Relaxed structures: Ga2Al3As5

In Ga2Al3As5, a fraction x of the Ga atoms was replaced by In. Every composition used one cell of 10 atoms with 2 of these sites, and the atoms and the lattice relaxed.

Ga2Al3As5 (Imm2), relaxed in PBEsol (VASP):
{"group": "Imm2", "cell": {"a": 4.016, "b": 20.06, "c": 5.668}, "sites": [["Al", "2b", 0, 0.5, 0.9994], ["Al", "4d", 0, 0.1002, 0.9995], ["As", "2a", 0, 0, 0.2494], ["As", "4d", 0, 0.2001, 0.251], ["As", "4d", 0, 0.3998, 0.2498], ["Ga", "4d", 0, 0.2997, 0.0004]]}

Ga2Al3As5 (Imm2), relaxed in vdW-DF2 (SIESTA):
{"group": "Imm2", "cell": {"a": 4.166, "b": 20.811, "c": 5.884}, "sites": [["Al", "2a", 0, 0, 0.9993], ["Al", "4d", 0, 0.4008, 0.9994], ["As", "2b", 0, 0.5, 0.2517], ["As", "4d", 0, 0.0987, 0.253], ["As", "4d", 0, 0.3011, 0.2468], ["Ga", "4d", 0, 0.1997, 0.0003]]}

InGaAl3As5 (Cm), relaxed in vdW-DF2 (SIESTA):
{"group": "Cm", "cell": {"a": 21.954, "b": 4.221, "c": 5.975, "beta": 105.77}, "sites": [["Al", "2a", 0.0022, 0, 0.001], ["Al", "2a", 0.0968, 0.5, 0.5952], ["Al", "2a", 0.4038, 0, 0.4049], ["As", "2a", 0.0985, 0, 0.8398], ["As", "2a", 0.193, 0.5, 0.4389], ["As", "2a", 0.3012, 0, 0.0837], ["As", "2a", 0.4074, 0.5, 0.6466], ["As", "2a", 0.5, 0, 0.2425], ["Ga", "2a", 0.1965, 0, 0.1966], ["In", "2a", 0.3005, 0.5, 0.8009]]}

In2Al3As5 (Imm2), relaxed in vdW-DF2 (SIESTA):
{"group": "Imm2", "cell": {"a": 4.278, "b": 21.491, "c": 6.05}, "sites": [["Al", "2a", 0, 0, 0.0036], ["Al", "4d", 0, 0.4062, 0.0014], ["As", "2b", 0, 0.5, 0.2631], ["As", "4d", 0, 0.0925, 0.2663], ["As", "4d", 0, 0.3069, 0.225], ["In", "4d", 0, 0.1964, 0.999]]}
